Trigonal Al2PBr from first principles

This crystal was derived from In2PCl (R-3m; itself made from InTe by substitution) by replacing In by Al, then replacing Cl by Br.

Method
We optimised the atoms and lattice with plane-wave PBEsol in GPAW, keeping the symmetry. For comparison we relaxed it with the machine-learned potential SevenNet-0 and PBE (our DFT code).

Computing times, on virtual CPUs of a shared Intel Xeon (Granite Rapids) server
Method | k-points | One run
PBEsol (GPAW) | 12×12×12 | not given
PBE (our DFT code) | 12×12×12 | 28 s on 1 CPU
r2SCAN (our DFT code) | 12×12×12 | 2.3 min on 2 CPUs
SevenNet-0 | n/a | under 1 s on 1 CPU
One run is the wall time to compute the 4-atom cell from scratch, at fixed geometry with those k-points, plus any analysis of its bands, orbitals and charges, which differs between methods.

A machine-learned potential finds that this structure, once disturbed, distorts and gains at least 88 meV per atom. The density of states is a broadened average over interpolated bands, and can be 20% or more from the value at the Fermi level itself. The formation energy's elemental references include the Br2 molecule and orthorhombic P. The Fermi velocity is from interpolated bands, which at times puts it 10 to 20% too low.

Properties
Property | PBEsol | SevenNet-0 | PBE
Formation energy (eV/atom) | −0.312 | −0.322 | −0.262
Volume per atom (Å³) | 19.90 | 19.68 | 20.77
Density of states at E_F (states/eV per atom) | 0.43 | n/a | 0.43
Highest phonon at Γ (cm⁻¹) | n/a | 305 | n/a
Mean Fermi velocity (10⁵ m/s) | 6.8 | n/a | 6.4

It has no band gap in PBEsol.

Stability
At 0 K, PBEsol in our DFT code finds no imaginary vibration at the zone centre, though SevenNet-0 finds it unstable against strain.

Structure
The crystal is trigonal (R-3m). Its primitive cell in extended XYZ format, in Å:
4
Lattice="1.8646 3.2296 0 -1.8646 3.2296 0 0 -2.1531 6.6082" pbc="T T T"
P 0 0 0
Br 0 2.153 3.304
Al 0 0 5.306
Al 0 4.306 1.302